Relaxed structures: W2ReO9

In W2ReO9, one O atom in 18 (site 1 of 4) was replaced by N, P or Cl. All runs used one cell of 24 atoms, in which the atoms and the lattice relaxed.

N substituting for O (site 1 of 4) in W2ReO9 (Cmmm), 1 in 18, relaxed in PBEsol (VASP):
24
Lattice="-3.6396 -6.4859 0 0 0 7.5554 -7.3669 0.0668 3.7777" pbc="T T T"
O -7.304 -6.418 1.896
O -1.867 -3.271 1.909
N -8.637 -5.021 3.778
O -5.983 -4.998 3.778
O -3.682 -3.613 3.778
Re -9.173 -3.399 3.778
W -5.532 -3.013 3.778
O -7.382 -2.708 3.778
O -2.266 -1.378 3.778
O -4.949 -1.285 3.778
W -3.424 0.014 3.778
O -1.867 -3.271 5.646
O -7.304 -6.418 5.659
O -5.536 -3.145 5.667
O -8.726 -5.036 7.555
O -6.08 -5.038 7.555
O -3.703 -3.681 7.555
Re -9.193 -3.321 7.555
W -5.545 -3.278 7.555
O -7.402 -2.762 7.555
O -2.332 -1.356 7.555
O -5.027 -1.333 7.555
W -3.628 -0.154 7.555
O -5.536 -3.145 9.444

P substituting for O (site 1 of 4) in W2ReO9 (Cmmm), 1 in 18, relaxed in PBEsol (VASP):
24
Lattice="-3.3632 -6.5806 0 0 0 7.5409 -7.4041 0.4038 3.7704" pbc="T T T"
O -6.978 -6.38 1.916
O -1.713 -3.308 1.917
P -9.108 -5.201 3.77
O -5.832 -4.98 3.77
O -3.535 -3.622 3.77
W -5.427 -3.152 3.77
Re -9.128 -3.091 3.77
O -7.268 -2.73 3.77
O -4.781 -1.317 3.77
O -2.079 -1.319 3.77
W -3.37 -0.117 3.77
O -6.978 -6.38 5.625
O -1.713 -3.308 5.624
O -5.429 -3.007 5.655
O -8.625 -4.785 7.541
O -5.921 -4.781 7.541
O -3.601 -3.322 7.541
Re -9.067 -3.084 7.541
W -5.423 -2.868 7.541
O -7.296 -2.473 7.541
O -4.947 -1.046 7.541
O -2.13 -0.999 7.541
W -3.43 0.155 7.541
O -5.429 -3.007 9.427

Cl substituting for O (site 1 of 4) in W2ReO9 (Cmmm), 1 in 18, relaxed in PBEsol (VASP):
24
Lattice="-3.5696 -6.504 0 0 0 7.5544 -7.4069 0.1696 3.7772" pbc="T T T"
O -1.791 -3.194 1.881
O -3.62 0.057 1.898
Cl -9.166 -5.289 3.777
O -5.958 -5.047 3.777
O -3.602 -3.674 3.777
W -5.503 -3.175 3.777
O -7.366 -2.722 3.777
O -4.832 -1.42 3.777
O -2.196 -1.403 3.777
W -3.446 -0.092 3.777
O -5.516 -3.155 5.662
O -1.791 -3.194 5.673
O -3.62 0.057 5.656
W -7.307 -6.365 7.554
O -8.624 -4.981 7.554
O -6.009 -4.963 7.554
O -3.658 -3.466 7.554
Re -9.185 -3.17 7.554
W -5.514 -3.126 7.554
Re -1.826 -3.022 7.554
O -7.368 -2.685 7.554
O -5.008 -1.253 7.554
O -2.317 -1.243 7.554
O -5.516 -3.155 9.447
